Relaxed structures: Cd4Se3Te

In Cd4Se3Te, one Se atom in 18 (site 1 of 6) was replaced by P, I or Bi. All runs used one cell of 48 atoms, in which the atoms and the lattice relaxed.

P substituting for Se (site 1 of 6) in Cd4Se3Te (P3m1), 1 in 18, relaxed in r2SCAN:
{"group": "P31m", "cell": {"a": 7.61, "c": 28.903}, "sites": [["Cd", "1a", 0, 0, 0.1109], ["Cd", "1a", 0, 0, 0.3887], ["Cd", "1a", 0, 0, 0.6305], ["Cd", "1a", 0, 0, 0.8649], ["Cd", "2b", "1/3", "2/3", 0.1113], ["Cd", "2b", "1/3", "2/3", 0.3886], ["Cd", "2b", "1/3", "2/3", 0.6305], ["Cd", "2b", "1/3", "2/3", 0.8688], ["Cd", "3c", 0, 0.3154, 0.7517], ["Cd", "3c", 0, 0.3332, 0.2492], ["Cd", "3c", 0, 0.3333, 0.5097], ["Cd", "3c", 0, 0.3338, 0.9898], ["P", "1a", 0, 0, 0.7785], ["Se", "1a", 0, 0, 0.0205], ["Se", "1a", 0, 0, 0.5371], ["Se", "2b", "1/3", "2/3", 0.0208], ["Se", "2b", "1/3", "2/3", 0.5372], ["Se", "2b", "1/3", "2/3", 0.777], ["Se", "3c", 0, 0.333, 0.8991], ["Se", "3c", 0, 0.3334, 0.4164], ["Se", "3c", 0, 0.3339, 0.658], ["Te", "1a", 0, 0, 0.2892], ["Te", "2b", "1/3", "2/3", 0.2891], ["Te", "3c", 0, 0.333, 0.152]]}

P substituting for Se (site 1 of 6) in Cd4Se3Te (P3m1), 1 in 18, relaxed in PBEsol:
{"group": "P31m", "cell": {"a": 7.538, "c": 28.652}, "sites": [["Cd", "1a", 0, 0, 0.111], ["Cd", "1a", 0, 0, 0.3883], ["Cd", "1a", 0, 0, 0.6305], ["Cd", "1a", 0, 0, 0.8651], ["Cd", "2b", "1/3", "2/3", 0.1114], ["Cd", "2b", "1/3", "2/3", 0.3882], ["Cd", "2b", "1/3", "2/3", 0.6304], ["Cd", "2b", "1/3", "2/3", 0.8688], ["Cd", "3c", 0, 0.3157, 0.7519], ["Cd", "3c", 0, 0.3332, 0.2491], ["Cd", "3c", 0, 0.3333, 0.5095], ["Cd", "3c", 0, 0.3339, 0.99], ["P", "1a", 0, 0, 0.7786], ["Se", "1a", 0, 0, 0.0205], ["Se", "1a", 0, 0, 0.5372], ["Se", "2b", "1/3", "2/3", 0.0209], ["Se", "2b", "1/3", "2/3", 0.5372], ["Se", "2b", "1/3", "2/3", 0.777], ["Se", "3c", 0, 0.3327, 0.8991], ["Se", "3c", 0, 0.3334, 0.4163], ["Se", "3c", 0, 0.3339, 0.6583], ["Te", "1a", 0, 0, 0.2891], ["Te", "2b", "1/3", "2/3", 0.289], ["Te", "3c", 0, 0.3329, 0.1521]]}

I substituting for Se (site 1 of 6) in Cd4Se3Te (P3m1), 1 in 18, relaxed in r2SCAN:
{"group": "P31m", "cell": {"a": 7.716, "c": 28.848}, "sites": [["Cd", "1a", 0, 0, 0.113], ["Cd", "1a", 0, 0, 0.386], ["Cd", "1a", 0, 0, 0.6279], ["Cd", "1a", 0, 0, 0.8875], ["Cd", "2b", "1/3", "2/3", 0.1145], ["Cd", "2b", "1/3", "2/3", 0.3863], ["Cd", "2b", "1/3", "2/3", 0.6252], ["Cd", "2b", "1/3", "2/3", 0.8756], ["Cd", "3c", 0, 0.3317, 0.5061], ["Cd", "3c", 0, 0.3332, 0.2498], ["Cd", "3c", 0, 0.336, 0.9959], ["Cd", "3c", 0, 0.3739, 0.7451], ["I", "1a", 0, 0, 0.7788], ["Se", "1a", 0, 0, 0.0203], ["Se", "1a", 0, 0, 0.5358], ["Se", "2b", "1/3", "2/3", 0.022], ["Se", "2b", "1/3", "2/3", 0.5338], ["Se", "2b", "1/3", "2/3", 0.781], ["Se", "3c", 0, 0.3329, 0.414], ["Se", "3c", 0, 0.3356, 0.655], ["Se", "3c", 0, 0.3373, 0.9016], ["Te", "1a", 0, 0, 0.2873], ["Te", "2b", "1/3", "2/3", 0.2874], ["Te", "3c", 0, 0.3322, 0.1514]]}

I substituting for Se (site 1 of 6) in Cd4Se3Te (P3m1), 1 in 18, relaxed in PBEsol:
{"group": "P31m", "cell": {"a": 7.643, "c": 28.57}, "sites": [["Cd", "1a", 0, 0, 0.1133], ["Cd", "1a", 0, 0, 0.3859], ["Cd", "1a", 0, 0, 0.628], ["Cd", "1a", 0, 0, 0.8864], ["Cd", "2b", "1/3", "2/3", 0.1146], ["Cd", "2b", "1/3", "2/3", 0.3862], ["Cd", "2b", "1/3", "2/3", 0.6254], ["Cd", "2b", "1/3", "2/3", 0.8755], ["Cd", "3c", 0, 0.3317, 0.5062], ["Cd", "3c", 0, 0.3333, 0.2497], ["Cd", "3c", 0, 0.3357, 0.996], ["Cd", "3c", 0, 0.3717, 0.7452], ["I", "1a", 0, 0, 0.7787], ["Se", "1a", 0, 0, 0.0205], ["Se", "1a", 0, 0, 0.5358], ["Se", "2b", "1/3", "2/3", 0.0221], ["Se", "2b", "1/3", "2/3", 0.5337], ["Se", "2b", "1/3", "2/3", 0.781], ["Se", "3c", 0, 0.3329, 0.4139], ["Se", "3c", 0, 0.3354, 0.6548], ["Se", "3c", 0, 0.3372, 0.9017], ["Te", "1a", 0, 0, 0.2873], ["Te", "2b", "1/3", "2/3", 0.2874], ["Te", "3c", 0, 0.3322, 0.1516]]}

Bi substituting for Se (site 1 of 6) in Cd4Se3Te (P3m1), 1 in 18, spin-polarized, relaxed in r2SCAN:
{"group": "P31m", "cell": {"a": 7.66, "c": 29.048}, "sites": [["Bi", "1a", 0, 0, 0.7806], ["Cd", "1a", 0, 0, 0.1127], ["Cd", "1a", 0, 0, 0.386], ["Cd", "1a", 0, 0, 0.629], ["Cd", "1a", 0, 0, 0.8776], ["Cd", "2b", "1/3", "2/3", 0.115], ["Cd", "2b", "1/3", "2/3", 0.3866], ["Cd", "2b", "1/3", "2/3", 0.6246], ["Cd", "2b", "1/3", "2/3", 0.8726], ["Cd", "3c", 0, 0.3306, 0.5064], ["Cd", "3c", 0, 0.3333, 0.2499], ["Cd", "3c", 0, 0.3368, 0.9946], ["Cd", "3c", 0, 0.3502, 0.7459], ["Se", "1a", 0, 0, 0.0218], ["Se", "1a", 0, 0, 0.5363], ["Se", "2b", "1/3", "2/3", 0.0241], ["Se", "2b", "1/3", "2/3", 0.5332], ["Se", "2b", "1/3", "2/3", 0.7794], ["Se", "3c", 0, 0.3327, 0.4145], ["Se", "3c", 0, 0.3379, 0.6541], ["Se", "3c", 0, 0.3392, 0.9033], ["Te", "1a", 0, 0, 0.2883], ["Te", "2b", "1/3", "2/3", 0.2885], ["Te", "3c", 0, 0.3315, 0.1529]]}

Bi substituting for Se (site 1 of 6) in Cd4Se3Te (P3m1), 1 in 18, spin-polarized, relaxed in PBEsol:
{"group": "P31m", "cell": {"a": 7.584, "c": 28.798}, "sites": [["Bi", "1a", 0, 0, 0.7797], ["Cd", "1a", 0, 0, 0.1124], ["Cd", "1a", 0, 0, 0.3862], ["Cd", "1a", 0, 0, 0.6299], ["Cd", "1a", 0, 0, 0.8766], ["Cd", "2b", "1/3", "2/3", 0.1148], ["Cd", "2b", "1/3", "2/3", 0.3868], ["Cd", "2b", "1/3", "2/3", 0.6247], ["Cd", "2b", "1/3", "2/3", 0.8722], ["Cd", "3c", 0, 0.3301, 0.5067], ["Cd", "3c", 0, 0.3334, 0.2498], ["Cd", "3c", 0, 0.337, 0.9942], ["Cd", "3c", 0, 0.3497, 0.7463], ["Se", "1a", 0, 0, 0.0218], ["Se", "1a", 0, 0, 0.5367], ["Se", "2b", "1/3", "2/3", 0.0242], ["Se", "2b", "1/3", "2/3", 0.533], ["Se", "2b", "1/3", "2/3", 0.7794], ["Se", "3c", 0, 0.3326, 0.4145], ["Se", "3c", 0, 0.3384, 0.6542], ["Se", "3c", 0, 0.3385, 0.9031], ["Te", "1a", 0, 0, 0.2883], ["Te", "2b", "1/3", "2/3", 0.2886], ["Te", "3c", 0, 0.3313, 0.1531]]}
